Crystal record: Co2Ta5NbS12 (P321)

Co2Ta5NbS12 was modelled from CoTa3S6 (P6322) by replacing 16.7% of the Ta by Nb in an ordered pattern.

Method
The geometry is from PBEsol (VASP, 450 eV cutoff) under symmetry constraints. Single-point runs followed with LAK (VASP). Values from the machine-learned potential PET-OMat-S follow a separate relaxation.

Computing times, on virtual CPUs of a shared server
Method | k-points | One run
PBEsol (VASP) | 7×7×3 | 2.8 min on 6 CPUs
LAK (VASP) | 7×7×3 | 7.2 min on 12 CPUs
PET-OMat-S | n/a | under 1 s on 1 CPU
One run is the wall time to compute the 20-atom cell from scratch, at fixed geometry with those k-points, plus any analysis of its bands, orbitals and charges, which differs between methods.

The density of states is a broadened average over interpolated bands, and can be 20% or more from the value at the Fermi level itself. The properties listed below are for a state with no moment on Co. The formation energy's elemental references include the S8 molecule. The k-mesh alone can make changes of about 3% in the density of states, so its trend here is hardly resolved.

Structure
data_Co2Ta5NbS12
_symmetry_space_group_name_H-M 'P321'
_symmetry_Int_Tables_number 150
_cell_length_a 5.671
_cell_length_b 5.671
_cell_length_c 11.48
_cell_angle_alpha 90
_cell_angle_beta 90
_cell_angle_gamma 120
loop_
_atom_site_label
_atom_site_fract_x
_atom_site_fract_y
_atom_site_fract_z
S1 0.3324 0.335 0.3629
S2 0.0016 0.3335 0.1372
Co1 0.3333 0.6667 0.2499
Nb1 0 0 0.5
Ta1 0 0 0
Ta2 0.6667 0.3333 0.0038
Ta3 0.6667 0.3333 0.4962

Stability
At 0 K, PET-OMat-S finds no imaginary vibration in a supercell of 80 atoms.

Properties
Property | Method and value
Formation energy (eV/atom) | PBEsol gives −1.105, PET-OMat-S gives −0.997
Volume per atom (Å³) | PBEsol gives 15.99, PET-OMat-S gives 16.92
Bulk modulus (GPa) | PET-OMat-S gives 80
Density of states within 0.4 eV of E_F (states/eV per atom) | PBEsol gives 0.48, LAK gives 0.30

It has no band gap in PBEsol, and the states at the Fermi level are mainly Co d and Ta d.